Relaxed structures: AgMnBr3

Films of AgMnBr3 were cut with (010) or (110) faces. Each has the bulk's composition, and bare surfaces. Indices refer to the conventional cell of the ordered crystal (C2/m). The in-plane lattice was held at the bulk's, and all atoms relaxed.

AgMnBr3 (C2/m), spin-polarized, relaxed in r2SCAN:
{"group": "C2/m", "cell": {"a": 7.021, "b": 12.19, "c": 6.845, "beta": 111.33}, "sites": [["Ag", "4i", 0.0821, 0, 0.2373], ["Br", "4i", 0.2105, 0.5, 0.2489], ["Br", "8j", 0.2293, 0.3139, 0.7603], ["Mn", "4g", 0, 0.3314, 0]]}

The (010) surface of AgMnBr3 (C2/m), 12.2 Å film, spin-polarized, relaxed in HSE06:
20
Lattice="7.1508 0.051 0 -2.6693 6.5248 0 0 0 23.7416" pbc="T T F"
Br 5.285 1.353 6.313
Br -0.804 5.223 6.313
Mn 0 0 7.292
Ag 4.458 2.54 8.476
Ag 0.023 4.036 8.476
Br 1.131 1.604 8.981
Br 3.35 4.972 8.981
Mn 0 0 11.033
Br 4.918 1.52 10.95
Br -0.436 5.056 10.95
Mn -1.335 3.262 12.708
Br 0.898 1.794 12.791
Br 3.583 4.782 12.791
Br 4.685 1.71 14.761
Br -0.203 4.866 14.761
Ag 1.358 0.773 15.265
Ag 3.123 5.803 15.265
Mn -1.335 3.262 16.449
Br 0.531 1.961 17.428
Br 3.951 4.615 17.428

The (010) surface of AgMnBr3 (C2/m), 12.2 Å film, spin-polarized, relaxed in PBEsol:
20
Lattice="6.7425 0.0174 0 -2.5472 6.4057 0 0 0 23.7416" pbc="T T F"
Br 4.956 1.324 6.421
Br -0.761 5.099 6.421
Mn 0 0 7.421
Ag 4.193 2.514 8.552
Ag 0.002 3.909 8.552
Br 1.164 1.563 9.047
Br 3.031 4.86 9.047
Mn 0 0 11.049
Br 4.57 1.475 10.968
Br -0.375 4.948 10.968
Mn -1.274 3.203 12.692
Br 0.899 1.745 12.773
Br 3.296 4.678 12.773
Br 4.305 1.657 14.695
Br -0.11 4.766 14.695
Ag 1.276 0.706 15.19
Ag 2.919 5.717 15.19
Mn -1.274 3.203 16.32
Br 0.513 1.896 17.321
Br 3.682 4.527 17.321

The (010) surface of AgMnBr3 (C2/m), 12.2 Å film, spin-polarized, relaxed in r2SCAN:
20
Lattice="6.8449 0.0262 0 -2.5778 6.5302 0 0 0 23.7416" pbc="T T F"
Br 5.035 1.363 6.318
Br -0.768 5.193 6.318
Mn 0 0 7.313
Ag 4.26 2.572 8.485
Ag 0.007 3.985 8.485
Br 1.167 1.575 8.988
Br 3.1 4.982 8.988
Mn 0 0 11.036
Br 4.643 1.525 10.954
Br -0.376 5.032 10.954
Mn -1.289 3.265 12.706
Br 0.913 1.766 12.788
Br 3.354 4.79 12.788
Br 4.389 1.716 14.753
Br -0.122 4.84 14.753
Ag 1.296 0.719 15.256
Ag 2.971 5.837 15.256
Mn -1.289 3.265 16.429
Br 0.521 1.928 17.424
Br 3.746 4.628 17.424

The (110) surface of AgMnBr3 (C2/m), 11.5 Å film, spin-polarized, relaxed in HSE06:
20
Lattice="7.1507 0.0241 0 -1.3347 6.9309 0 0 0 24.132" pbc="T T F"
Br 4.037 4.702 6.422
Br -0.164 1.908 7.41
Mn 4.457 6.71 7.81
Ag 3.434 3.09 8.375
Br 3.49 0.428 8.779
Ag 6.374 3.226 9.605
Br 5.419 5.757 9.997
Br 2.079 3.967 10.635
Mn 3.056 6.446 11.234
Br 5.375 1.94 11.783
Br 2.136 0.406 12.349
Mn 3.121 2.831 12.898
Br 4.098 5.31 13.497
Br 0.758 3.52 14.135
Ag -0.197 6.051 14.527
Br 4.021 1.918 15.353
Ag 2.743 6.186 15.757
Mn 1.72 2.566 16.322
Br 0.525 0.413 16.722
Br 2.14 4.575 17.71

The (110) surface of AgMnBr3 (C2/m), 11.5 Å film, spin-polarized, relaxed in PBEsol:
20
Lattice="6.7425 0.0082 0 -1.2736 6.7903 0 0 0 24.132" pbc="T T F"
Br 3.79 4.585 6.539
Br -0.128 1.861 7.445
Mn 4.178 6.554 7.907
Ag 3.371 3.007 8.513
Br 3.198 0.397 8.861
Ag 6.046 3.14 9.607
Br 5.17 5.628 10.034
Br 1.917 3.857 10.656
Mn 2.857 6.303 11.241
Br 5.128 1.882 11.763
Br 1.949 0.399 12.369
Mn 2.947 2.768 12.891
Br 3.887 5.214 13.476
Br 0.634 3.443 14.098
Ag -0.242 5.932 14.525
Br 3.88 1.884 15.271
Ag 2.433 6.064 15.619
Mn 1.626 2.517 16.225
Br 0.464 0.411 16.687
Br 2.014 4.486 17.593

The (110) surface of AgMnBr3 (C2/m), 11.5 Å film, spin-polarized, relaxed in r2SCAN:
20
Lattice="6.8449 0.0123 0 -1.2889 6.9144 0 0 0 24.132" pbc="T T F"
Br 3.852 4.664 6.442
Br -0.127 1.883 7.347
Mn 4.257 6.67 7.812
Ag 3.384 3.052 8.433
Br 3.262 0.391 8.802
Ag 6.121 3.195 9.533
Br 5.243 5.736 9.98
Br 1.949 3.932 10.646
Mn 2.91 6.424 11.225
Br 5.196 1.926 11.743
Br 1.99 0.401 12.389
Mn 2.987 2.818 12.907
Br 3.949 5.309 13.486
Br 0.655 3.506 14.152
Ag -0.223 6.047 14.599
Br 3.925 1.936 15.33
Ag 2.514 6.189 15.699
Mn 1.641 2.572 16.32
Br 0.469 0.432 16.785
Br 2.045 4.577 17.69
